Relaxed structures: SnZnSeTe

Sheets with different numbers of (0001) layers were taken from layered SnZnSeTe, stacked as in the bulk. Indices refer to the conventional cell of the ordered crystal (P63mc). Each sheet stands free in vacuum, and its atoms and in-plane lattice relaxed.

SnZnSeTe (P63mc), relaxed in rVV10:
{"group": "P6_3mc", "cell": {"a": 4.144, "c": 16.773}, "sites": [["Se", "2b", "1/3", "2/3", 0.8878], ["Sn", "2b", "1/3", "2/3", 0.1807], ["Te", "2b", "1/3", "2/3", 0.5796], ["Zn", "2b", "1/3", "2/3", 0.3519]]}

A sheet of SnZnSeTe (P63mc), 1 layer, relaxed in r2SCAN+rVV10:
4
Lattice="4.0741 0 0 -2.037 3.5282 0 0 0 18.1685" pbc="T T F"
Te 0 2.352 6.544
Sn 2.037 1.176 8.226
Zn 2.037 1.176 11.102
Se 0 2.352 11.559

A sheet of SnZnSeTe (P63mc), 1 layer, relaxed in rVV10:
4
Lattice="4.1459 0 0 -2.073 3.5905 0 0 0 18.1685" pbc="T T F"
Te 0 2.394 6.48
Sn 2.073 1.197 8.19
Zn 2.073 1.197 11.129
Se 0 2.394 11.631

A sheet of SnZnSeTe (P63mc), 2 layers, relaxed in r2SCAN+rVV10:
8
Lattice="4.0811 0 0 -2.0405 3.5343 0 0 0 26.5556" pbc="T T F"
Te 0 2.356 6.57
Sn 2.041 1.178 8.248
Zn 2.041 1.178 11.128
Se 0 2.356 11.561
Te 2.041 1.178 14.917
Sn 0 2.356 16.595
Zn 0 2.356 19.469
Se 2.041 1.178 19.92

A sheet of SnZnSeTe (P63mc), 2 layers, relaxed in rVV10:
8
Lattice="4.1558 0 0 -2.0779 3.5991 0 0 0 26.5556" pbc="T T F"
Te 0 2.399 6.477
Sn 2.078 1.2 8.182
Zn 2.078 1.2 11.115
Se 0 2.399 11.61
Te 2.078 1.2 14.886
Sn 0 2.399 16.59
Zn 0 2.399 19.525
Se 2.078 1.2 20.023
